Relaxed structures: Fe7Rh

One point defect at a time was put into Fe7Rh: Fe vacancy (next to 13 Fe and 1 Rh); Fe vacancy (next to 11 Fe and 3 Rh); Rh vacancy. The perfect cell has 32 atoms. Its lattice was held, and the atoms relaxed.

Fe7Rh (R-3m), spin-polarized, relaxed in r2SCAN:
{"group": "R-3m", "cell": {"a": 8.173, "c": 10.117}, "sites": [["Fe", "6c", 0, 0, 0.1217], ["Fe", "18h", 0.0012, 0.5006, 0.8738], ["Fe", "18h", 0.0036, 0.5018, 0.6235], ["Rh", "6c", 0, 0, 0.3701]]}

Fe7Rh (R-3m), spin-polarized, relaxed in PBEsol:
{"group": "R-3m", "cell": {"a": 8.027, "c": 9.877}, "sites": [["Fe", "6c", 0, 0, 0.1211], ["Fe", "18h", 0.0037, 0.5018, 0.8736], ["Fe", "18h", 0.0058, 0.5029, 0.6236], ["Rh", "6c", 0, 0, 0.3695]]}

A neutral Fe vacancy (next to 13 Fe and 1 Rh) in Fe7Rh (R-3m), 32-atom cell, spin-polarized, relaxed in r2SCAN:
31
Lattice="4.0866 7.0781 0 4.0866 -7.0781 0 0 -4.7188 -6.7447" pbc="T T T"
Rh 4.11 -7.092 -6.361
Fe 2.019 -3.531 -6.308
Fe 4.067 0.017 -6.308
Fe 6.147 -3.549 -6.213
Fe 4.043 -4.729 -5.503
Fe 2.063 -1.191 -5.459
Fe 6.117 -1.136 -5.503
Fe 4.115 2.343 -5.522
Fe 3.997 -9.493 -4.617
Fe 2.037 -5.895 -4.64
Fe 6.133 -5.793 -4.617
Fe 4.184 -2.416 -4.556
Fe 2.074 -3.52 -3.812
Fe 4.086 -0.037 -3.812
Rh 4.084 -7.077 -3.736
Fe 4.176 -4.638 -2.974
Fe 6.105 -1.298 -2.974
Fe 2.061 -1.19 -2.953
Rh 4.032 2.391 -3.028
Fe 4.049 -2.338 -2.1
Fe 2.053 1.143 -2.075
Fe 6.112 1.19 -2.114
Fe 4.123 4.729 -2.075
Fe 6.117 -3.532 -1.366
Fe 2.054 -3.546 -1.277
Fe 4.098 -0.006 -1.277
Fe 4.067 -7.067 -1.246
Fe 4.084 -4.75 -0.438
Fe 2.019 -1.165 -0.435
Fe 6.155 -1.162 -0.438
Rh 4.092 2.356 -0.368

A neutral Fe vacancy (next to 13 Fe and 1 Rh) in Fe7Rh (R-3m), 32-atom cell, spin-polarized, relaxed in PBEsol:
31
Lattice="4.0133 6.9513 0 4.0133 -6.9513 0 0 -4.6342 -6.5845" pbc="T T T"
Rh 4.016 -6.953 -6.224
Fe 1.972 -3.488 -6.153
Fe 4.007 0.036 -6.153
Fe 6.059 -3.498 -6.102
Fe 4.021 2.312 -5.391
Fe 4.002 -4.615 -5.348
Fe 2.028 -1.171 -5.334
Fe 5.998 -1.158 -5.348
Fe 3.971 -9.319 -4.522
Fe 1.983 -5.779 -4.536
Fe 6.043 -5.731 -4.522
Fe 4.082 -2.357 -4.458
Fe 2.048 -3.456 -3.718
Fe 4.017 -0.046 -3.718
Rh 4.01 -6.95 -3.646
Rh 3.945 2.356 -2.96
Fe 4.068 -4.562 -2.889
Fe 2.046 -1.181 -2.877
Fe 5.985 -1.242 -2.889
Fe 4.006 -2.313 -2.086
Fe 6.008 1.165 -2.059
Fe 1.991 1.135 -2.037
Fe 4.026 4.659 -2.037
Fe 5.999 -3.463 -1.296
Fe 4.011 -6.95 -1.195
Fe 2.031 -3.464 -1.25
Fe 4.015 -0.027 -1.25
Fe 4.011 -4.675 -0.428
Fe 1.972 -1.138 -0.426
Fe 6.055 -1.136 -0.428
Rh 4.016 2.316 -0.356

A neutral Fe vacancy (next to 11 Fe and 3 Rh) in Fe7Rh (R-3m), 32-atom cell, spin-polarized, relaxed in r2SCAN:
31
Lattice="4.0866 7.0781 0 4.0866 -7.0781 0 0 -4.7188 -6.7447" pbc="T T T"
Rh 4.069 -7.068 -6.358
Fe 2.036 -3.584 -6.283
Fe 6.124 -3.536 -6.321
Fe 4.122 0.029 -6.283
Fe 2.052 -1.185 -5.558
Fe 4.1 -4.706 -5.472
Fe 6.125 -1.198 -5.472
Fe 4.068 2.37 -5.514
Fe 4.089 -9.456 -4.652
Fe 6.147 -5.891 -4.652
Fe 2.037 -5.895 -4.647
Fe 4.086 -2.359 -4.588
Fe 2.061 -3.507 -3.802
Fe 4.067 -0.032 -3.802
Rh 4.114 -7.094 -3.736
Fe 6.109 -3.527 -3.73
Fe 4.048 -4.713 -2.975
Fe 6.106 -1.149 -2.975
Rh 4.111 2.345 -3.003
Fe 2.075 -1.198 -2.925
Fe 4.172 -2.409 -2.102
Fe 6.147 1.17 -2.086
Fe 2.031 1.286 -2.065
Fe 3.989 4.676 -2.065
Fe 2.053 -3.527 -1.282
Fe 4.081 -0.014 -1.282
Fe 4.088 -7.079 -1.23
Fe 4.159 -4.699 -0.474
Fe 6.149 -1.252 -0.474
Fe 2.015 -1.163 -0.449
Rh 4.033 2.39 -0.379

A neutral Fe vacancy (next to 11 Fe and 3 Rh) in Fe7Rh (R-3m), 32-atom cell, spin-polarized, relaxed in PBEsol:
31
Lattice="4.0133 6.9513 0 4.0133 -6.9513 0 0 -4.6342 -6.5845" pbc="T T T"
Rh 4.01 -6.949 -6.222
Fe 1.975 -3.504 -6.153
Fe 6.027 -3.479 -6.172
Fe 4.022 0.041 -6.153
Fe 2.037 -1.176 -5.376
Fe 4.009 2.32 -5.397
Fe 4.016 -4.602 -5.335
Fe 5.993 -1.177 -5.335
Fe 4.012 -9.295 -4.542
Fe 1.984 -5.779 -4.542
Fe 6.042 -5.778 -4.542
Fe 4.015 -2.318 -4.481
Fe 5.986 -3.456 -3.669
Fe 2.047 -3.443 -3.712
Fe 4.006 -0.051 -3.712
Rh 4.018 -6.954 -3.644
Fe 4.002 -4.601 -2.879
Fe 2.04 -1.178 -2.863
Fe 5.986 -1.166 -2.879
Rh 4.023 2.312 -2.94
Fe 4.075 -2.353 -2.075
Fe 6.048 1.142 -2.039
Fe 1.985 1.202 -2.023
Fe 3.965 4.631 -2.023
Fe 2.032 -3.464 -1.251
Fe 4.016 -0.028 -1.251
Fe 4.011 -6.95 -1.194
Fe 4.056 -4.653 -0.445
Fe 6.058 -1.186 -0.445
Fe 1.972 -1.139 -0.437
Rh 3.961 2.347 -0.373

A neutral Rh vacancy in Fe7Rh (R-3m), 32-atom cell, spin-polarized, relaxed in r2SCAN:
{"group": "R3m", "cell": {"a": 8.173, "c": 20.234}, "sites": [["Fe", "3a", 0, 0, 0.061], ["Fe", "3a", 0, 0, 0.4394], ["Fe", "3a", 0, 0, 0.5614], ["Fe", "3a", 0, 0, 0.933], ["Fe", "9b", 0.0031, 0.5016, 0.0615], ["Fe", "9b", 0.0053, 0.5027, 0.6886], ["Fe", "9b", 0.0159, 0.508, 0.4402], ["Fe", "9b", 0.1678, 0.3356, 0.8978], ["Fe", "9b", 0.1682, 0.3363, 0.2698], ["Fe", "9b", 0.1691, 0.3382, 0.1451], ["Fe", "9b", 0.1692, 0.3383, 0.6452], ["Fe", "9b", 0.1748, 0.3496, 0.5192], ["Rh", "3a", 0, 0, 0.1837], ["Rh", "3a", 0, 0, 0.3148], ["Rh", "3a", 0, 0, 0.6895]]}

A neutral Rh vacancy in Fe7Rh (R-3m), 32-atom cell, spin-polarized, relaxed in PBEsol:
{"group": "R3m", "cell": {"a": 8.027, "c": 19.754}, "sites": [["Fe", "3a", 0, 0, 0.0667], ["Fe", "3a", 0, 0, 0.4375], ["Fe", "3a", 0, 0, 0.5595], ["Fe", "3a", 0, 0, 0.9397], ["Fe", "9b", 0.0047, 0.5024, 0.0634], ["Fe", "9b", 0.006, 0.503, 0.188], ["Fe", "9b", 0.0061, 0.503, 0.6885], ["Fe", "9b", 0.0086, 0.5043, 0.8137], ["Fe", "9b", 0.168, 0.336, 0.7699], ["Fe", "9b", 0.1688, 0.3376, 0.2706], ["Fe", "9b", 0.1705, 0.3411, 0.6451], ["Fe", "9b", 0.1708, 0.3417, 0.8947], ["Rh", "3a", 0, 0, 0.3097], ["Rh", "3a", 0, 0, 0.6846], ["Rh", "3a", 0, 0, 0.8157]]}
